Relaxed structures: AgAl3

Biaxial strain was applied to AgAl3 in the (001) plane. Positive strain is tensile. Indices refer to the conventional cell of the ordered crystal (C2/m). On the cubic axes of the simpler crystal in which Al and Ag aren't told apart, (001) is of the type {533}. The atoms and the rest of the lattice relaxed, so that the only stress is the imposed one.

AgAl3 (C2/m), -1.6% biaxial strain in the (001) plane, relaxed in PBEsol (VASP):
{"group": "C2/m", "cell": {"a": 18.219, "b": 2.875, "c": 4.917, "beta": 95.87}, "sites": [["Ag", "4i", 0.1839, 0, 0.0725], ["Al", "4i", 0.0607, 0.5, 0.1946], ["Al", "4i", 0.0625, 0, 0.6894], ["Al", "4i", 0.1883, 0.5, 0.5744]]}

AgAl3 (C2/m), -0.8% biaxial strain in the (001) plane, relaxed in PBEsol (VASP):
{"group": "C2/m", "cell": {"a": 18.367, "b": 2.898, "c": 4.881, "beta": 96.28}, "sites": [["Ag", "4i", 0.1839, 0, 0.073], ["Al", "4i", 0.0606, 0.5, 0.1963], ["Al", "4i", 0.0625, 0, 0.6912], ["Al", "4i", 0.1882, 0.5, 0.5747]]}

AgAl3 (C2/m), +0.8% biaxial strain in the (001) plane, relaxed in PBEsol (VASP):
{"group": "C2/m", "cell": {"a": 18.664, "b": 2.945, "c": 4.807, "beta": 96.86}, "sites": [["Ag", "4i", 0.1842, 0, 0.0733], ["Al", "4i", 0.0606, 0.5, 0.1989], ["Al", "4i", 0.0627, 0, 0.6936], ["Al", "4i", 0.1883, 0.5, 0.5749]]}

AgAl3 (C2/m), +1.6% biaxial strain in the (001) plane, relaxed in PBEsol (VASP):
{"group": "C2/m", "cell": {"a": 18.812, "b": 2.969, "c": 4.78, "beta": 97.01}, "sites": [["Ag", "4i", 0.1843, 0, 0.0731], ["Al", "4i", 0.0606, 0.5, 0.1993], ["Al", "4i", 0.0628, 0, 0.6941], ["Al", "4i", 0.1884, 0.5, 0.5748]]}

AgAl3 (C2/m), +1.6% biaxial strain in the (001) plane, other dimensions held, relaxed in PBEsol (VASP):
{"group": "C2/m", "cell": {"a": 18.812, "b": 2.969, "c": 4.841, "beta": 96.76}, "sites": [["Ag", "4i", 0.1841, 0, 0.0734], ["Al", "4i", 0.0606, 0.5, 0.1993], ["Al", "4i", 0.0628, 0, 0.6939], ["Al", "4i", 0.1884, 0.5, 0.5752]]}
